Crystal record: Mn2PdCo (Pmmm)

Mn2PdCo was modelled from Mn2FeCo (Pmmm; itself made from Fe by substitution) by replacing Fe by Pd.

How was it computed?
The geometry is from LDA (our DFT code, 420 eV cutoff) under symmetry constraints. Single-point runs followed with r2SCAN (our DFT code) and PBE (VASP).

Computing times, on virtual CPUs of a shared Intel Xeon (Granite Rapids) server
Method | k-points | One run
LDA (our DFT code) | 15×10×10 | 90 s on 4 CPUs
PBE (VASP) | 15×10×10 | not given
r2SCAN (our DFT code) | 15×10×10 | 1.7 min on 4 CPUs
One run is the wall time to compute the 4-atom cell from scratch, at fixed geometry with those k-points, plus any analysis of its bands, orbitals and charges, which differs between methods.

A machine-learned potential finds that this structure, once disturbed, distorts and gains at least 197 meV per atom. Relaxed with LDA (VASP) in place of LDA (our DFT code), this cell has proportions that differ by 5%, so its geometry is uncertain. The density of states is a broadened average over interpolated bands, and can be 20% or more from the value at the Fermi level itself. The formation energy's elemental references include antiferromagnetic fcc Mn. The Fermi velocity is from interpolated bands, which at times puts it 10 to 20% too low. Bulk Mn2PdCo was computed with parallel spins. At its relaxed geometry under LDA, the lower of two antiparallel starts ends about 80 meV per magnetic atom lower, so the moment, gap and stability given are not the ground state's.

Where are the atoms?
The crystal is orthorhombic (Pmmm). Its primitive cell in extended XYZ format, in Å:
4
Lattice="2.7917 0 0 0 0 -4.0706 0 4.0996 0" pbc="T T T"
Mn 1.396 0 -2.035
Mn 0 2.05 -2.035
Pd 0 0 0
Co 1.396 2.05 0

What does the calculation predict?
Property | LDA | r2SCAN | PBE
Formation energy (eV/atom) | 0.330 | n/a | n/a
Spin moment per atom (μB) | 1.40 | 2.29 | 1.54
Volume per atom (Å³) | 11.65 | n/a | n/a
Density of states at E_F (states/eV per atom) | 1.58 | 0.75 | 1.47
Mean Fermi velocity (10⁵ m/s) | 2.4 | 3.5 | 2.5

It has no band gap in LDA, and the states at the Fermi level are mainly Mn d and Co d. The machine-learned potential MACE-MPA-0 has no result, as it relaxes the parent to another structure.

What is known of its stability?
In LDA it is unstable against its elements.